Relaxed structures: SiH3F

Shear strain was applied to SiH3F between [001] and [010]. The strain is the decrease of the right angle between them, in hundredths of a radian. Only the atoms relaxed in the strained cells.

SiH3F (P21/c), relaxed in HSE06+D3 (VASP):
{"group": "P2_1/c", "cell": {"a": 4.528, "b": 7.813, "c": 8.576, "beta": 115.93}, "sites": [["F", "4e", 0.2531, 0.1215, 0.7975], ["H", "4e", 0.0758, 0.1401, 0.4275], ["H", "4e", 0.2417, 0.08, 0.1966], ["H", "4e", 0.2761, 0.7305, 0.3704], ["Si", "4e", 0.0618, 0.1962, 0.2601]]}

SiH3F (P21/c), relaxed in r2SCAN+D3(BJ) (our DFT code):
{"group": "P2_1/c", "cell": {"a": 4.436, "b": 7.624, "c": 8.305, "beta": 115.9}, "sites": [["F", "4e", 0.2725, 0.116, 0.8079], ["H", "4e", 0.0792, 0.137, 0.4327], ["H", "4e", 0.2316, 0.0832, 0.1871], ["H", "4e", 0.2815, 0.7467, 0.3674], ["Si", "4e", 0.0631, 0.2023, 0.2618]]}

SiH3F (P21/c), relaxed in r2SCAN+D4 (our DFT code):
{"group": "P2_1/c", "cell": {"a": 4.461, "b": 7.651, "c": 8.35, "beta": 115.92}, "sites": [["F", "4e", 0.271, 0.1153, 0.808], ["H", "4e", 0.0801, 0.1375, 0.4318], ["H", "4e", 0.2303, 0.0852, 0.1868], ["H", "4e", 0.28, 0.7476, 0.3663], ["Si", "4e", 0.0633, 0.2035, 0.2618]]}

SiH3F (P21/c), +0.75% shear strain between [001] and [010], relaxed in HSE06+D3 (VASP):
{"group": "P-1", "cell": {"a": 4.539, "b": 7.728, "c": 7.821, "alpha": 90.37, "beta": 90.19, "gamma": 95.97}, "sites": [["F", "2i", 0.0437, 0.2884, 0.6303], ["F", "2i", 0.4566, 0.2115, 0.1306], ["H", "2i", 0.0455, 0.8005, 0.0688], ["H", "2i", 0.097, 0.3752, 0.2847], ["H", "2i", 0.1487, 0.0731, 0.3628], ["H", "2i", 0.3546, 0.4267, 0.8642], ["H", "2i", 0.4011, 0.1235, 0.7842], ["H", "2i", 0.4541, 0.6974, 0.5676], ["Si", "2i", 0.198, 0.2572, 0.8138], ["Si", "2i", 0.3026, 0.243, 0.314]]}

SiH3F (P21/c), +0.75% shear strain between [001] and [010], relaxed in rVV10 (our DFT code):
{"group": "P-1", "cell": {"a": 4.38, "b": 7.497, "c": 7.637, "alpha": 90.37, "beta": 90.19, "gamma": 95.75}, "sites": [["F", "2i", 0.0343, 0.3075, 0.6131], ["F", "2i", 0.4657, 0.1923, 0.1132], ["H", "2i", 0.0495, 0.8093, 0.0835], ["H", "2i", 0.0815, 0.3708, 0.2543], ["H", "2i", 0.1416, 0.0662, 0.36], ["H", "2i", 0.3605, 0.4341, 0.8616], ["H", "2i", 0.4174, 0.1285, 0.7539], ["H", "2i", 0.4501, 0.6889, 0.5824], ["Si", "2i", 0.2014, 0.2614, 0.7988], ["Si", "2i", 0.2989, 0.2389, 0.2987]]}

SiH3F (P21/c), +0.75% shear strain between [001] and [010], relaxed in r2SCAN+D3(BJ) (our DFT code):
{"group": "P-1", "cell": {"a": 4.439, "b": 7.497, "c": 7.614, "alpha": 90.36, "beta": 90.19, "gamma": 96.34}, "sites": [["F", "2i", 0.0355, 0.3082, 0.6155], ["F", "2i", 0.4641, 0.1915, 0.1157], ["H", "2i", 0.0448, 0.8121, 0.0838], ["H", "2i", 0.0851, 0.3666, 0.2532], ["H", "2i", 0.1481, 0.0668, 0.3629], ["H", "2i", 0.3552, 0.4333, 0.8638], ["H", "2i", 0.4125, 0.132, 0.7526], ["H", "2i", 0.455, 0.6853, 0.5829], ["Si", "2i", 0.1986, 0.262, 0.7975], ["Si", "2i", 0.3016, 0.2383, 0.2977]]}

SiH3F (P21/c), +0.75% shear strain between [001] and [010], relaxed in r2SCAN+D4 (our DFT code):
{"group": "P-1", "cell": {"a": 4.467, "b": 7.55, "c": 7.651, "alpha": 90.36, "beta": 90.19, "gamma": 96.35}, "sites": [["F", "2i", 0.0369, 0.3078, 0.6158], ["F", "2i", 0.4622, 0.192, 0.116], ["H", "2i", 0.0441, 0.8125, 0.0853], ["H", "2i", 0.0849, 0.365, 0.2533], ["H", "2i", 0.1508, 0.0679, 0.3631], ["H", "2i", 0.3523, 0.4322, 0.8639], ["H", "2i", 0.4119, 0.1335, 0.7529], ["H", "2i", 0.4564, 0.6847, 0.5844], ["Si", "2i", 0.198, 0.262, 0.7971], ["Si", "2i", 0.3016, 0.2383, 0.2972]]}

SiH3F (P21/c), +1.5% shear strain between [001] and [010], relaxed in HSE06+D3 (VASP):
{"group": "P-1", "cell": {"a": 4.539, "b": 7.729, "c": 7.822, "alpha": 90.73, "beta": 90.37, "gamma": 95.97}, "sites": [["F", "2i", 0.044, 0.2883, 0.6302], ["F", "2i", 0.4568, 0.2114, 0.1307], ["H", "2i", 0.0454, 0.7994, 0.0693], ["H", "2i", 0.0958, 0.3743, 0.2848], ["H", "2i", 0.151, 0.073, 0.3623], ["H", "2i", 0.3562, 0.4266, 0.865], ["H", "2i", 0.4002, 0.1229, 0.784], ["H", "2i", 0.4538, 0.696, 0.5672], ["Si", "2i", 0.1983, 0.2572, 0.8138], ["Si", "2i", 0.303, 0.243, 0.314]]}

SiH3F (P21/c), +1.5% shear strain between [001] and [010], relaxed in rVV10 (our DFT code):
{"group": "P-1", "cell": {"a": 4.38, "b": 7.497, "c": 7.637, "alpha": 90.73, "beta": 90.38, "gamma": 95.75}, "sites": [["F", "2i", 0.0342, 0.3073, 0.6131], ["F", "2i", 0.4656, 0.1922, 0.1133], ["H", "2i", 0.0494, 0.8085, 0.0841], ["H", "2i", 0.0808, 0.3705, 0.2545], ["H", "2i", 0.1426, 0.0663, 0.3592], ["H", "2i", 0.3615, 0.4343, 0.8624], ["H", "2i", 0.4168, 0.1282, 0.7536], ["H", "2i", 0.45, 0.688, 0.5818], ["Si", "2i", 0.2016, 0.2615, 0.7988], ["Si", "2i", 0.299, 0.2391, 0.2988]]}

SiH3F (P21/c), +1.5% shear strain between [001] and [010], relaxed in r2SCAN+D3(BJ) (our DFT code):
{"group": "P-1", "cell": {"a": 4.439, "b": 7.497, "c": 7.614, "alpha": 90.73, "beta": 90.37, "gamma": 96.33}, "sites": [["F", "2i", 0.0355, 0.3081, 0.6153], ["F", "2i", 0.4639, 0.1913, 0.1155], ["H", "2i", 0.0447, 0.8108, 0.0844], ["H", "2i", 0.0842, 0.366, 0.2532], ["H", "2i", 0.1494, 0.0669, 0.3622], ["H", "2i", 0.357, 0.4334, 0.8642], ["H", "2i", 0.4113, 0.1313, 0.7523], ["H", "2i", 0.4547, 0.6843, 0.5826], ["Si", "2i", 0.1988, 0.2621, 0.7973], ["Si", "2i", 0.3018, 0.2384, 0.2975]]}

SiH3F (P21/c), +1.5% shear strain between [001] and [010], relaxed in r2SCAN+D4 (our DFT code):
{"group": "P-1", "cell": {"a": 4.467, "b": 7.55, "c": 7.651, "alpha": 90.73, "beta": 90.37, "gamma": 96.34}, "sites": [["F", "2i", 0.0362, 0.308, 0.6157], ["F", "2i", 0.4615, 0.1917, 0.1161], ["H", "2i", 0.0446, 0.811, 0.0857], ["H", "2i", 0.0825, 0.3638, 0.2534], ["H", "2i", 0.1529, 0.068, 0.3631], ["H", "2i", 0.3542, 0.4321, 0.8643], ["H", "2i", 0.4095, 0.1323, 0.7525], ["H", "2i", 0.457, 0.6827, 0.5841], ["Si", "2i", 0.1976, 0.2621, 0.7969], ["Si", "2i", 0.3013, 0.2385, 0.2974]]}

SiH3F (P21/c), +2.25% shear strain between [001] and [010], relaxed in HSE06+D3 (VASP):
{"group": "P-1", "cell": {"a": 4.539, "b": 7.729, "c": 7.822, "alpha": 91.1, "beta": 90.56, "gamma": 95.97}, "sites": [["F", "2i", 0.0438, 0.2896, 0.6305], ["F", "2i", 0.4575, 0.2104, 0.1315], ["H", "2i", 0.0455, 0.797, 0.0694], ["H", "2i", 0.0891, 0.3692, 0.2839], ["H", "2i", 0.1613, 0.0716, 0.3653], ["H", "2i", 0.3594, 0.4265, 0.866], ["H", "2i", 0.3974, 0.1221, 0.7836], ["H", "2i", 0.4539, 0.6898, 0.5674], ["Si", "2i", 0.1982, 0.2579, 0.814], ["Si", "2i", 0.3041, 0.2428, 0.3146]]}

SiH3F (P21/c), +2.25% shear strain between [001] and [010], relaxed in rVV10 (our DFT code):
{"group": "P-1", "cell": {"a": 4.38, "b": 7.497, "c": 7.637, "alpha": 91.1, "beta": 90.56, "gamma": 95.75}, "sites": [["F", "2i", 0.0337, 0.3069, 0.6134], ["F", "2i", 0.4663, 0.1928, 0.1138], ["H", "2i", 0.0492, 0.8075, 0.0842], ["H", "2i", 0.0779, 0.3689, 0.2548], ["H", "2i", 0.1476, 0.0664, 0.3598], ["H", "2i", 0.3629, 0.4343, 0.8632], ["H", "2i", 0.4158, 0.1275, 0.7537], ["H", "2i", 0.45, 0.6843, 0.5812], ["Si", "2i", 0.2017, 0.2615, 0.7991], ["Si", "2i", 0.2997, 0.2398, 0.2993]]}

SiH3F (P21/c), +2.25% shear strain between [001] and [010], relaxed in r2SCAN+D3(BJ) (our DFT code):
{"group": "P-1", "cell": {"a": 4.439, "b": 7.497, "c": 7.615, "alpha": 91.09, "beta": 90.56, "gamma": 96.33}, "sites": [["F", "2i", 0.0329, 0.3087, 0.6157], ["F", "2i", 0.4636, 0.1907, 0.1164], ["H", "2i", 0.0458, 0.8121, 0.0854], ["H", "2i", 0.0767, 0.3612, 0.2524], ["H", "2i", 0.1583, 0.0666, 0.3653], ["H", "2i", 0.3547, 0.433, 0.8662], ["H", "2i", 0.4098, 0.1317, 0.7508], ["H", "2i", 0.457, 0.6776, 0.5832], ["Si", "2i", 0.1969, 0.262, 0.7972], ["Si", "2i", 0.3015, 0.2386, 0.2981]]}

SiH3F (P21/c), +2.25% shear strain between [001] and [010], relaxed in r2SCAN+D4 (our DFT code):
{"group": "P-1", "cell": {"a": 4.467, "b": 7.55, "c": 7.652, "alpha": 91.09, "beta": 90.56, "gamma": 96.34}, "sites": [["F", "2i", 0.0347, 0.3067, 0.6154], ["F", "2i", 0.4593, 0.1928, 0.1161], ["H", "2i", 0.0469, 0.8072, 0.0853], ["H", "2i", 0.0788, 0.3628, 0.2549], ["H", "2i", 0.1543, 0.0673, 0.3623], ["H", "2i", 0.3568, 0.4323, 0.8631], ["H", "2i", 0.4045, 0.13, 0.7537], ["H", "2i", 0.4585, 0.6816, 0.5831], ["Si", "2i", 0.1961, 0.2622, 0.7971], ["Si", "2i", 0.2997, 0.2386, 0.2978]]}
